Relaxed structures: Pb4SSeTe2

In Pb4SSeTe2, every Pb atom was replaced by Cd or Sn. Each began in the structure of Pb4SSeTe2, and the atoms and the lattice relaxed within its symmetry.

Cd4SSeTe2 (P2/m), unstable to distortion according to a learned potential, relaxed in PBE:
{"group": "P2/m", "cell": {"a": 7.162, "b": 4.124, "c": 7.279, "beta": 109.07}, "sites": [["Cd", "2m", 0.2368, 0, 0.2257], ["Cd", "2n", 0.2524, 0.5, 0.7709], ["S", "1b", 0, 0.5, 0], ["Se", "1d", 0.5, 0, 0], ["Te", "1c", 0, 0, 0.5], ["Te", "1h", 0.5, 0.5, 0.5]]}

Sn4SSeTe2 (P2/m), held on the lattice of Pb4SSeTe2, relaxed in PBE:
{"group": "P2/m", "cell": {"a": 7.764, "b": 4.482, "c": 7.765, "beta": 109.53}, "sites": [["S", "1b", 0, 0.5, 0], ["Se", "1d", 0.5, 0, 0], ["Sn", "2m", 0.2382, 0, 0.2281], ["Sn", "2n", 0.2517, 0.5, 0.7696], ["Te", "1c", 0, 0, 0.5], ["Te", "1h", 0.5, 0.5, 0.5]]}
